BaHg2SnO5 (P3m1)

BaHg2SnO5 was built from PbHg2SnO5 (P3m1; itself made from Ge2Sb2Te5 by substitution) by replacing Pb by Ba.

We optimised the atoms and lattice with plane-wave r2SCAN+D3(BJ) in VASP, keeping the symmetry. For comparison we relaxed it with PBE+D3(BJ) (VASP).

Computing times, on virtual CPUs of a shared server
Method | k-points | One run
r2SCAN+D3(BJ) (VASP) | 11×11×2 | not given
r2SCAN+D3(BJ) (GPAW) | 11×11×2 | 2.6 min on 8 CPUs
PBE+D3(BJ) (VASP) | 11×11×2 | not given
LAK (VASP) | 11×11×2 | not given
One run is the wall time to compute the 9-atom cell from scratch, at fixed geometry with those k-points, plus any analysis of its bands, orbitals and charges, which differs between methods.

An atom moved by 0.8 Å as the cell relaxed, so its bonds may not be those that it was built with. The cell's proportions changed by 27% as it relaxed. A machine-learned potential finds that this structure, once disturbed, distorts and gains at least 313 meV per atom. The density of states is a broadened average over interpolated bands, and can be 20% or more from the value at the Fermi level itself. The orbitals' densities at the program's own Fermi level add up to more than the r2SCAN+D3(BJ) density of states. Two such values in three are over 10% too low, and some by half.

data_BaHg2SnO5
_symmetry_space_group_name_H-M 'P3m1'
_symmetry_Int_Tables_number 156
_cell_length_a 3.524
_cell_length_b 3.524
_cell_length_c 12.072
_cell_angle_alpha 90
_cell_angle_beta 90
_cell_angle_gamma 120
loop_
_atom_site_label
_atom_site_fract_x
_atom_site_fract_y
_atom_site_fract_z
O1 0 0 0.9868
O2 0.6667 0.3333 0.762
O3 0.3333 0.6667 0.2129
O4 0.3333 0.6667 0.6327
O5 0.6667 0.3333 0.4949
Sn1 0 0 0.6195
Hg1 0.3333 0.6667 0.8649
Hg2 0.6667 0.3333 0.089
Ba1 0 0 0.3373

Formation energy (eV/atom): r2SCAN+D3(BJ) gives −1.054, PBE+D3(BJ) gives −0.953
Volume per atom (Å³): r2SCAN+D3(BJ) gives 14.42, PBE+D3(BJ) gives 14.96
Density of states at E_F (states/eV per atom): r2SCAN+D3(BJ) gives 0.07, PBE+D3(BJ) gives 0.18

It has no band gap in r2SCAN+D3(BJ), and the states at the Fermi level are mainly O p and Hg d.